Crystal record: ZrV2Cu4Si6 (I4/mmm)

The starting structure is that of Zr3Cu4Si6 (I4/mmm), with the Zr on one of its sites replaced by V.

Method
VASP relaxed the atoms and the lattice in PBE, with PBE PAW potentials (Si, V_pv, Cu, Zr_sv), a 520 eV cutoff, Gaussian smearing of 0.1 eV and 7×7×7 k-points along the computed cell's own vectors. The spins are collinear and spin–orbit coupling is left out, so no moment has an orbital part. An atom's moment is the part within a sphere round it, so the atoms' moments needn't add up to the cell's.

Computing times, on virtual CPUs of a shared Intel Xeon server
Method | k-points | Work | Runs | Total CPU time
PBE (VASP) | 7×7×7 | 1 cell of 13 atoms, relaxed | 6 | 4.2 h
A total includes any relaxation, mostly from another method's geometry, and further runs for band edges, spin states, other properties or references, whose cells and meshes can differ.

The PBE formation energy is against the pure elements, each relaxed by the same method, and has no fitted corrections. In a test on known compounds, such values lay typically 0.05 eV per atom from measured enthalpies, and over 0.18 in one case of ten. It doesn't show whether the crystal is stable against other compounds.

Structure
The crystal is tetragonal, I4/mmm (No. 139), with a = 3.592 Å, c = 27.180 Å. These and the sites are of the conventional cell, and the computed one has 13 atoms.

Element | Site | Position | Spin moment in PBE (μB)
Si | 4d | 0, 1/2, 1/4 | 0.00
Si | 4e | 0, 0, 0.4574 | 0.00
Si | 4e | 0, 0, 0.1590 | 0.00
V | 4e | 0, 0, 0.3177 | 0.00
Cu | 8g | 0, 1/2, 0.0984 | 0.00
Zr | 2a | 0, 0, 0 | 0.00

Results
Property | Method and value
Net spin moment of the 13-atom cell | PBE gives 0.00 μB
Formation energy | PBE gives −0.343 eV/atom
Volume | PBE gives 13.49 Å³ per atom

In PBE the state given has no atom with a moment of 0.1 μB or more, and no gap or one of under 0.1 eV. Its spins started with sizes of 2.5 μB on V. The crystal was first relaxed from a start with parallel spins, and two other patterns of signs were then tried at that geometry. Both ended with much the same moments as the first. An order that wasn't tried may lie lower. The relaxation kept the symmetry of the atoms and their starting spins. Any distortions of under 0.02 Å were then averaged out.